Relaxed structures: PdAu

Films of PdAu with (110) faces were cut to different thicknesses. Each has the bulk's composition, and bare surfaces. Indices refer to the conventional cell of the ordered crystal (P4/nmm). On the cubic axes of the simpler crystal in which Pd and Au aren't told apart, (110) is of the type {100}. The in-plane lattice was held at the bulk's, and all atoms relaxed.

The (110) surface of PdAu (P4/nmm), 4.0 Å film, relaxed in PBE (Quantum ESPRESSO):
8
Lattice="8.0701 0 0 0 4.0586 0 0 0 15.0236" pbc="T T F"
Au 1.998 0 6.468
Au 4.054 2.029 6.468
Pd 6.072 0 6.571
Pd 8.051 2.029 6.571
Pd 8.051 0 8.453
Pd 6.072 2.029 8.453
Au 4.054 0 8.555
Au 1.998 2.029 8.555

The (110) surface of PdAu (P4/nmm), 6.1 Å film, relaxed in PBE (Quantum ESPRESSO):
12
Lattice="8.0701 0 0 0 4.0586 0 0 0 17.0471" pbc="T T F"
Au 1.976 0 6.469
Au 4.077 2.029 6.469
Pd 6.1 0 6.567
Pd 8.023 2.029 6.567
Au 4.078 0 8.524
Pd 8.049 0 8.524
Au 1.975 2.029 8.524
Pd 6.074 2.029 8.524
Pd 6.1 0 10.481
Pd 8.023 2.029 10.481
Au 1.976 0 10.578
Au 4.077 2.029 10.578

The (110) surface of PdAu (P4/nmm), 8.1 Å film, relaxed in PBE (Quantum ESPRESSO):
16
Lattice="8.0701 0 0 0 4.0586 0 0 0 19.0707" pbc="T T F"
Au 1.965 0 6.456
Au 4.088 2.029 6.456
Pd 6.094 0 6.595
Pd 8.029 2.029 6.595
Au 4.065 0 8.505
Pd 8.045 0 8.545
Au 1.987 2.029 8.505
Pd 6.078 2.029 8.545
Pd 6.078 0 10.526
Pd 8.045 2.029 10.526
Au 1.987 0 10.566
Au 4.065 2.029 10.566
Pd 8.029 0 12.476
Pd 6.094 2.029 12.476
Au 4.088 0 12.615
Au 1.965 2.029 12.615
